Relaxed structures: BAs

In BAs, every As atom was replaced by P or Sb. Each began in the structure of BAs, and the atoms and the lattice relaxed within its symmetry.

BAs (Fmm2), relaxed in LDA (ABINIT):
{"group": "Fmm2", "cell": {"a": 3.343, "b": 7.486, "c": 5.772}, "sites": [["As", "4a", 0, 0, 0.3334], ["B", "4a", 0, 0, 0.9999]]}

BSb (Fmm2), relaxed in LDA (ABINIT):
{"group": "Fmm2", "cell": {"a": 3.69, "b": 7.507, "c": 6.341}, "sites": [["B", "4a", 0, 0, 0.9999], ["Sb", "4a", 0, 0, 0.3334]]}

BP (Fmm2), held on the lattice of BAs, relaxed in rev-vdW-DF2 (VASP) (doubtful):
{"group": "Fmm2", "cell": {"a": 3.393, "b": 7.572, "c": 5.859}, "sites": [["B", "4a", 0, 0, 0.9999], ["P", "4a", 0, 0, 0.3334]]}

BP (Fmm2), held on the lattice of BAs, relaxed in LDA (ABINIT):
{"group": "Fmm2", "cell": {"a": 3.343, "b": 7.486, "c": 5.772}, "sites": [["B", "4a", 0, 0, 0.9998], ["P", "4a", 0, 0, 0.3335]]}
